Relaxed structures: BaScCuSe3

In BaScCuSe3, a fraction x of the Cu atoms was replaced by Ag. Every composition used one cell of 12 atoms with 2 of these sites, and the atoms and the lattice relaxed.

BaScCuSe3 (P21/m), relaxed in HSE06 (VASP):
{"group": "P2_1/m", "cell": {"a": 8.492, "b": 4.056, "c": 9.151, "beta": 107.21}, "sites": [["Ba", "2e", 0.2042, 0.75, 0.2514], ["Cu", "2e", 0.0808, 0.75, 0.5902], ["Sc", "2e", 0.3239, 0.25, 0.8443], ["Se", "2e", 0.1149, 0.75, 0.8672], ["Se", "2e", 0.228, 0.25, 0.5372], ["Se", "2e", 0.4572, 0.25, 0.1548]]}

Ba2Sc2CuAgSe6 (Pm), relaxed in PBEsol (Quantum ESPRESSO):
{"group": "Pm", "cell": {"a": 8.297, "b": 4.042, "c": 9.209, "beta": 107.36}, "sites": [["Ag", "1b", 0.0791, 0.5, 0.5881], ["Ba", "1a", 0.7893, 0, 0.7467], ["Ba", "1b", 0.2152, 0.5, 0.2558], ["Cu", "1a", 0.8997, 0, 0.4015], ["Sc", "1a", 0.3214, 0, 0.844], ["Sc", "1b", 0.6802, 0.5, 0.1537], ["Se", "1a", 0.2559, 0, 0.5391], ["Se", "1a", 0.4585, 0, 0.1493], ["Se", "1a", 0.8942, 0, 0.1384], ["Se", "1b", 0.1113, 0.5, 0.8784], ["Se", "1b", 0.5445, 0.5, 0.8493], ["Se", "1b", 0.7506, 0.5, 0.4557]]}

Ba2Sc2CuAgSe6 (Pm), relaxed in r2SCAN (VASP):
{"group": "Pm", "cell": {"a": 8.465, "b": 4.091, "c": 9.319, "beta": 107.04}, "sites": [["Ag", "1b", 0.0775, 0.5, 0.5797], ["Ba", "1a", 0.7938, 0, 0.7511], ["Ba", "1b", 0.2142, 0.5, 0.2545], ["Cu", "1a", 0.8874, 0, 0.4009], ["Sc", "1a", 0.3255, 0, 0.843], ["Sc", "1b", 0.6776, 0.5, 0.1547], ["Se", "1a", 0.2596, 0, 0.5406], ["Se", "1a", 0.4575, 0, 0.1483], ["Se", "1a", 0.8917, 0, 0.1424], ["Se", "1b", 0.1159, 0.5, 0.8744], ["Se", "1b", 0.5483, 0.5, 0.852], ["Se", "1b", 0.7511, 0.5, 0.4584]]}

BaScAgSe3 (P21/m), relaxed in PBEsol (Quantum ESPRESSO):
{"group": "P2_1/m", "cell": {"a": 8.175, "b": 4.099, "c": 9.368, "beta": 107.56}, "sites": [["Ag", "2e", 0.0873, 0.75, 0.5965], ["Ba", "2e", 0.2222, 0.75, 0.2597], ["Sc", "2e", 0.3178, 0.25, 0.8461], ["Se", "2e", 0.1042, 0.75, 0.8761], ["Se", "2e", 0.269, 0.25, 0.5458], ["Se", "2e", 0.4569, 0.25, 0.1447]]}
